Relaxed structures: In2Ga2P2SbAs

The P and As atoms of In2Ga2P2SbAs were arranged in different patterns on the sites that they share. All patterns used one cell of 16 atoms with 6 of these sites, and the atoms and the lattice relaxed.

In2Ga2P2SbAs (Pm), Pm order with 62% unlike pairs, relaxed in r2SCAN (VASP):
{"group": "Pm", "cell": {"a": 6.817, "b": 4.163, "c": 7.217, "beta": 90.17}, "sites": [["As", "1a", 0.3908, 0, 0.6859], ["Ga", "1b", 0.0122, 0.5, 0.141], ["Ga", "1b", 0.5101, 0.5, 0.8453], ["In", "1a", 0.0018, 0, 0.6913], ["In", "1a", 0.4757, 0, 0.3235], ["P", "1b", 0.3609, 0.5, 0.1445], ["P", "1b", 0.8625, 0.5, 0.8477], ["Sb", "1a", 0.8857, 0, 0.3207]]}

In2Ga2P2SbAs (Pm), Pm order with 62% unlike pairs, relaxed in PBEsol (VASP):
{"group": "Pm", "cell": {"a": 6.791, "b": 4.148, "c": 7.196, "beta": 90.18}, "sites": [["As", "1a", 0.391, 0, 0.6858], ["Ga", "1b", 0.0124, 0.5, 0.1406], ["Ga", "1b", 0.51, 0.5, 0.8454], ["In", "1a", 0.0019, 0, 0.6914], ["In", "1a", 0.475, 0, 0.3237], ["P", "1b", 0.3613, 0.5, 0.1446], ["P", "1b", 0.8625, 0.5, 0.8473], ["Sb", "1a", 0.8855, 0, 0.3211]]}

In2Ga2P2SbAs (P1), relaxed in PBEsol (VASP):
16
Lattice="-4.1449 0.0115 -6.8058 4.1413 0.0112 -6.8036 4.1433 -7.195 0.0133" pbc="T T T"
Ga 2.114 -6.042 -10.18
In -0.015 -2.313 -10.045
P 4.146 -4.922 -9.454
P 2.069 -1.037 -9.294
In 4.105 -4.946 -6.879
Ga -2.074 -1.006 -6.859
Ga 2.069 -1.039 -6.929
In 0.035 -4.933 -6.837
Sb 0.008 -2.301 -6.005
Sb 4.131 -2.311 -6.031
P 2.069 -6.077 -5.855
As 6.213 -6.073 -5.845
Ga 2.029 -6.054 -3.446
In 0.011 -2.374 -3.219
As 4.139 -4.921 -2.657
P 2.07 -1.043 -2.424

In2Ga2P2SbAs (Cm), relaxed in r2SCAN (VASP):
{"group": "Cm", "cell": {"a": 13.672, "b": 8.305, "c": 9.92, "beta": 133.29}, "sites": [["As", "2a", 0.1449, 0.5, 0.1451], ["As", "2a", 0.2386, 0, 0.8425], ["Ga", "2a", 0.3147, 0, 0.1459], ["Ga", "2a", 0.3223, 0.5, 0.1411], ["Ga", "2a", 0.4154, 0, 0.8335], ["Ga", "2a", 0.4167, 0.5, 0.8386], ["In", "4b", 0.0865, 0.2552, 0.688], ["In", "4b", 0.1793, 0.2473, 0.3344], ["P", "2a", 0.1406, 0, 0.1458], ["P", "2a", 0.2418, 0.5, 0.8431], ["P", "4b", 0.3973, 0.2493, 0.6864], ["Sb", "4b", 0.4696, 0.2482, 0.3234]]}

In2Ga2P2SbAs (Cm), relaxed in PBEsol (VASP):
{"group": "Cm", "cell": {"a": 13.619, "b": 8.273, "c": 9.885, "beta": 133.27}, "sites": [["As", "2a", 0.1451, 0.5, 0.1451], ["As", "2a", 0.2382, 0, 0.8419], ["Ga", "2a", 0.314, 0, 0.1455], ["Ga", "2a", 0.3226, 0.5, 0.1406], ["Ga", "2a", 0.4153, 0, 0.8329], ["Ga", "2a", 0.4166, 0.5, 0.8383], ["In", "4b", 0.0861, 0.2554, 0.688], ["In", "4b", 0.1801, 0.2474, 0.3353], ["P", "2a", 0.1401, 0, 0.1461], ["P", "2a", 0.2414, 0.5, 0.8421], ["P", "4b", 0.3972, 0.2493, 0.6865], ["Sb", "4b", 0.4701, 0.2478, 0.324]]}

In2Ga2P2SbAs (Pm), Pm order with 46% unlike pairs, relaxed in r2SCAN (VASP):
{"group": "Pm", "cell": {"a": 6.846, "b": 4.153, "c": 7.216, "beta": 90.18}, "sites": [["As", "1a", 0.8606, 0, 0.8449], ["Ga", "1a", 0.014, 0, 0.1474], ["Ga", "1a", 0.4968, 0, 0.8389], ["In", "1b", 0.0156, 0.5, 0.6852], ["In", "1b", 0.4761, 0.5, 0.33], ["P", "1a", 0.3609, 0, 0.1465], ["P", "1b", 0.3908, 0.5, 0.6846], ["Sb", "1b", 0.8848, 0.5, 0.3225]]}

In2Ga2P2SbAs (Pm), Pm order with 46% unlike pairs, relaxed in PBEsol (VASP):
{"group": "Pm", "cell": {"a": 6.821, "b": 4.136, "c": 7.194, "beta": 90.19}, "sites": [["As", "1b", 0.8604, 0.5, 0.8442], ["Ga", "1b", 0.0144, 0.5, 0.1469], ["Ga", "1b", 0.496, 0.5, 0.8388], ["In", "1a", 0.0165, 0, 0.6848], ["In", "1a", 0.4754, 0, 0.3308], ["P", "1a", 0.3913, 0, 0.6847], ["P", "1b", 0.3613, 0.5, 0.147], ["Sb", "1a", 0.8844, 0, 0.3227]]}
